Relaxed structures: ZrCo4Ge6

Films of ZrCo4Ge6 were cut with (001) or (100) faces. Each has the bulk's composition, and bare surfaces. Indices refer to the conventional cell of the ordered crystal (I-42m). The in-plane lattice was held at the bulk's, and all atoms relaxed.

The (100) surface of ZrCo4Ge6 (I-42m), 9.2 Å film, relaxed in r2SCAN:
33
Lattice="6.1582 0 0 0 8.5189 0 0 0 21.3647" pbc="T T F"
Co 1.989 0.516 6.626
Ge 3.909 1.829 6.556
Ge 2.249 6.69 6.556
Co 4.169 8.003 6.626
Ge 0 0 7.522
Ge 0 4.259 7.477
Zr 3.079 4.259 7.747
Ge 1.975 1.712 8.587
Ge 4.183 6.807 8.587
Co 4.199 0.67 8.774
Co 1.959 7.849 8.774
Ge 5.132 2.549 9.593
Co 1.112 3.6 9.562
Co 5.047 4.918 9.562
Ge 1.027 5.97 9.593
Zr 0 0 10.682
Ge 3.079 0 10.682
Ge 3.079 4.259 10.682
Ge 1.027 2.549 11.772
Co 5.047 3.6 11.803
Co 1.112 4.918 11.803
Ge 5.132 5.97 11.772
Co 1.959 0.67 12.591
Co 4.199 7.849 12.591
Ge 4.183 1.712 12.777
Ge 1.975 6.807 12.777
Zr 3.079 4.259 13.618
Ge 0 0 13.842
Ge 0 4.259 13.888
Co 4.169 0.516 14.739
Co 1.989 8.003 14.739
Ge 2.249 1.829 14.808
Ge 3.909 6.69 14.808

The (100) surface of ZrCo4Ge6 (I-42m), 9.2 Å film, relaxed in PBEsol:
33
Lattice="6.1229 0 0 0 8.5048 0 0 0 21.3647" pbc="T T F"
Co 2 0.545 6.646
Ge 3.933 1.829 6.584
Ge 2.189 6.676 6.584
Co 4.123 7.959 6.646
Ge 0 0 7.52
Ge 0 4.252 7.466
Zr 3.061 4.252 7.774
Ge 1.956 1.723 8.614
Ge 4.167 6.782 8.614
Co 4.17 0.661 8.776
Co 1.953 7.843 8.776
Ge 5.097 2.533 9.591
Co 1.095 3.605 9.574
Co 5.028 4.9 9.574
Ge 1.026 5.971 9.591
Zr 0 0 10.682
Ge 3.061 0 10.682
Ge 3.061 4.252 10.682
Ge 1.026 2.533 11.774
Co 5.028 3.605 11.791
Co 1.095 4.9 11.791
Ge 5.097 5.971 11.774
Co 1.953 0.661 12.589
Co 4.17 7.843 12.589
Ge 4.167 1.723 12.75
Ge 1.956 6.782 12.75
Zr 3.061 4.252 13.59
Ge 0 0 13.845
Ge 0 4.252 13.899
Co 4.123 0.545 14.719
Co 2 7.959 14.719
Ge 2.189 1.829 14.78
Ge 3.933 6.676 14.78

The (100) surface of ZrCo4Ge6 (I-42m), 9.2 Å film, relaxed in r2SCAN+rVV10:
33
Lattice="6.1382 0 0 0 8.4949 0 0 0 21.3647" pbc="T T F"
Co 1.986 0.525 6.633
Ge 3.912 1.823 6.563
Ge 2.226 6.672 6.563
Co 4.152 7.97 6.633
Ge 0 0 7.528
Ge 0 4.247 7.478
Zr 3.069 4.247 7.75
Ge 1.966 1.708 8.598
Ge 4.172 6.787 8.598
Co 4.183 0.668 8.776
Co 1.955 7.827 8.776
Ge 5.111 2.541 9.594
Co 1.105 3.589 9.567
Co 5.033 4.906 9.567
Ge 1.027 5.954 9.594
Zr 0 0 10.682
Ge 3.069 0 10.682
Ge 3.069 4.247 10.682
Ge 1.027 2.541 11.771
Co 5.033 3.589 11.798
Co 1.105 4.906 11.798
Ge 5.111 5.954 11.771
Co 1.955 0.668 12.589
Co 4.183 7.827 12.589
Ge 4.172 1.708 12.767
Ge 1.966 6.787 12.767
Zr 3.069 4.247 13.615
Ge 0 0 13.836
Ge 0 4.247 13.887
Co 4.152 0.525 14.732
Co 1.986 7.97 14.732
Ge 2.226 1.823 14.801
Ge 3.912 6.672 14.801
